IrRh2Co3 (Cm)

The starting structure is that of Co (P6_3/mmc), with 1/3 of the Co replaced by Rh and 1/6 of the Co replaced by Ir in one ordered arrangement.

PBEsol: plane-wave DFT (VASP), gave the structure
PET-OMat-S: machine-learned potential, relaxed for itself
r2SCAN: meta-GGA DFT (our DFT code), at the PBEsol geometry

Computing times, on virtual CPUs of a shared Intel Xeon (Granite Rapids) server
Method | k-points | One run
PBEsol (VASP) | 14×14×6 | not given
r2SCAN (our DFT code) | 14×14×6 | 3.1 min on 8 CPUs
PET-OMat-S | n/a | under 1 s on 1 CPU
One run is the wall time to compute the 6-atom cell from scratch, at fixed geometry with those k-points, plus any analysis of its bands, orbitals and charges, which differs between methods.

The density of states is a broadened average over interpolated bands, and can be 20% or more from the value at the Fermi level itself. Bulk IrRh2Co3 was computed with parallel spins. At its relaxed geometry under PBEsol, the lower of two antiparallel starts ends about 20 meV per magnetic atom higher, and no other order was tried. The k-mesh alone can make changes of about 3% in the density of states, so its trend here is hardly resolved.

The crystal is monoclinic (Cm). Its primitive cell in POSCAR format:
IrRh2Co3
1.0
-2.6281 0 0
1.3141 -1.2105 4.5386
0 6.13 0.0009
Co Rh Ir
3 2 1
Direct
0.8629 0.7258 0.4727
0.4682 0.9364 0.2014
0.5288 0.0576 0.7985
0.1887 0.3774 0.1357
0.8142 0.6284 0.8652
0.1372 0.2744 0.5264

At 0 K, PET-OMat-S finds no imaginary vibration in a supercell of 48 atoms. In PBEsol it is unstable against its elements.

Property | PBEsol | PET-OMat-S | r2SCAN
Formation energy (eV/atom) | 0.047 | 0.035 | n/a
Spin moment per atom (μB) | 0.93 | n/a | 1.28
Volume per atom (Å³) | 12.19 | 12.70 | n/a
Bulk modulus (GPa) | n/a | 161 | n/a
Density of states at E_F (states/eV per atom) | 1.35 | n/a | 0.94

It has no band gap in PBEsol, and the states at the Fermi level are mainly Co d and Rh d.